Relaxed structures: WTaTe4

Biaxial strain was applied to a sheet of WTaTe4 in its plane. Positive strain is tensile. Only the atoms relaxed in the strained cells.

A sheet of WTaTe4, -1.5% biaxial strain in its plane, relaxed in PBE (GPAW):
6
Lattice="6.4355 0 0 0 3.3135 0 0 0 17.197" pbc="T T F"
Te 5.96 0 6.453
Te 2.827 1.657 7.004
W 5.273 1.657 8.526
Ta 1.171 0 8.678
Te 3.677 0 10.146
Te 0.389 1.657 10.792

A sheet of WTaTe4, -0.75% biaxial strain in its plane, relaxed in PBE (GPAW):
6
Lattice="6.4845 0 0 0 3.3388 0 0 0 17.197" pbc="T T F"
Te 6.003 0 6.462
Te 2.846 1.669 7.019
W 5.315 1.669 8.525
Ta 1.177 0 8.679
Te 3.711 0 10.132
Te 0.393 1.669 10.781

A sheet of WTaTe4, +0.75% biaxial strain in its plane, relaxed in PBE (GPAW):
6
Lattice="6.5825 0 0 0 3.3892 0 0 0 17.197" pbc="T T F"
Te 6.084 0 6.479
Te 2.882 1.695 7.051
W 5.399 1.695 8.522
Ta 1.189 0 8.68
Te 3.781 0 10.106
Te 0.405 1.695 10.76

A sheet of WTaTe4, +1.5% biaxial strain in its plane, relaxed in PBE (GPAW):
6
Lattice="6.6315 0 0 0 3.4145 0 0 0 17.197" pbc="T T F"
Te 6.121 0 6.488
Te 2.899 1.707 7.07
W 5.441 1.707 8.52
Ta 1.194 0 8.679
Te 3.817 0 10.093
Te 0.413 1.707 10.748
